Monoclinic EuFe3Al9 from first principles

The starting structure is that of SmFe3Al9 (C2/m), with Sm replaced by Eu.

Method
VASP relaxed the atoms and the lattice in PBE+U, with PBE PAW potentials (Al, Fe_pv, Eu), a 520 eV cutoff, Gaussian smearing of 0.1 eV, U = 6 eV on Eu f and 6×6×4 k-points along the computed cell's own vectors. The spins are collinear and spin–orbit coupling is left out, so no moment has an orbital part. An atom's moment is the part within a sphere round it, so the atoms' moments needn't add up to the cell's. In a test, such moments on V to Ni lay typically 0.2 to 0.4 μB from measured ordered moments. In a test, a search of spin orders like the one below ended with antiparallel spins for three in four known antiferromagnets, and with parallel ones for seven in eight ferromagnets.

Computing times, on virtual CPUs of a shared server
Method | k-points | Work | Runs | Total CPU time
PBE+U (VASP) | 6×6×4 | 1 cell of 13 atoms, relaxed | 4 | 16 h
A total includes any relaxation, mostly from another method's geometry, and further runs for band edges, spin states, other properties or references, whose cells and meshes can differ.

The PBE+U formation energy is against the pure elements, each relaxed by the same method, and has no fitted corrections. In a test on known compounds, such values lay typically 0.05 eV per atom from measured enthalpies, and over 0.18 in one case of ten. It doesn't show whether the crystal is stable against other compounds.

Structure
The crystal is monoclinic, C2/m (No. 12), with a = 5.058 Å, b = 12.710 Å, c = 6.702 Å, β = 111.1°. These and the sites are of the conventional cell, and the computed one has 13 atoms.

Element | Site | Position | Spin moment in PBE+U (μB)
Al | 8j | 0.0951, 0.3856, 0.2165 | 0.02
Al | 8j | 0.1725, 0.1775, 0.3362 | 0.01
Al | 2c | 0, 0, 1/2 | 0.00
Fe | 2d | 0, 1/2, 1/2 | −0.88
Fe | 4e | 1/4, 1/4, 0 | −1.49
Eu | 2a | 0, 0, 0 | 6.68

Results
Net spin moment of the 13-atom cell: PBE+U gives 3.59 μB
Formation energy: PBE+U gives −0.310 eV/atom
Volume: PBE+U gives 15.46 Å³ per atom

In PBE+U the state given has antiparallel spins that don't cancel, and no gap or one of under 0.1 eV. Its spins started with sizes of 3 μB on Fe and 7 μB on Eu. The crystal was first relaxed from a start with the spin of Eu opposed to those of the 3d metals, and two other patterns of signs were then tried at that geometry. The first state is the one given. The nearest other had parallel spins, with a net moment of 10.37 μB for this cell, and lay 5 meV per atom of Eu or Fe above it. So small a difference leaves the true order open. The relaxation kept the symmetry of the atoms and their starting spins. Any distortions of under 0.02 Å were then averaged out.